Monoclinic In7GaTe4Se4 from first principles

The starting structure is that of InSe (P-6m2), with 1/8 of the In replaced by Ga and 1/2 of the Se replaced by Te in one ordered arrangement.

Method
VASP relaxed the cell in r2SCAN+D3(BJ), with PBE PAW potentials (Ga_d, Se, In_d, Te), a 450 eV cutoff, Gaussian smearing of 0.02 eV. That geometry also served for the hybrid PBE0@PBE (GPAW).

Computing times, on virtual CPUs of a shared Intel Xeon server
Method | k-points | One run
r2SCAN+D3(BJ) (VASP) | 4×6×2 | not given
r2SCAN+D3(BJ) (GPAW) | 4×6×2 | 4.9 min on 8 CPUs
PBE0@PBE (GPAW) | 2×4×1 | 1.9 min on 6 CPUs
One run is the wall time to compute the 16-atom cell from scratch, at fixed geometry with those k-points, plus any analysis of its bands, orbitals and charges, which differs between methods.

Spin-orbit coupling is left out of the properties listed below, though the crystal holds Te. A review of the runs doubts the band gap from PBE0@PBE (GPAW), as a single step from semilocal orbitals may not be sound here.

Structure
The crystal is monoclinic (Pm). Its primitive cell in fractional coordinates:
a, b, c = 7.168, 4.143, 17.33 Å; α, β, γ = 90°, 90.3°, 90°
Ga 0.6653 0 0.0871
Se 0.8254 0.5 0.8626
Se 0.8174 0.5 0.1478
Se 0.3535 0 0.1519
Se 0.6647 0 0.3412
In 0.9996 0 0.5717
In 0.9917 0 0.4122
In 0.1584 0.5 0.9279
In 0.1686 0.5 0.0877
In 0.5056 0.5 0.5729
In 0.5068 0.5 0.4122
In 0.6693 0 0.9349
Te 0.1692 0.5 0.6555
Te 0.1653 0.5 0.3292
Te 0.3347 0 0.8463
Te 0.6712 0 0.6589

Stability
At 0 K, the machine-learned potential MACE-MPA-0+D3(BJ) finds no imaginary vibration in a supercell of 32 atoms.

Properties
Band gap (eV): r2SCAN+D3(BJ) gives 0.49, PBE0@PBE gives 1.26
Formation energy (eV/atom): r2SCAN+D3(BJ) gives −0.524
Volume per atom (Å³): r2SCAN+D3(BJ) gives 32.16
Harmonic-mean electron mass (m_e): r2SCAN+D3(BJ) gives 0.114

In r2SCAN+D3(BJ) the gap is direct; the valence edge is mainly Se p and Te p. Local-orbital LDA in the program CP2K disagrees on the band gap, giving 0.06 eV. Rev-vdW-DF2 in the program VASP disagrees on the formation energy, giving −0.366 eV/atom.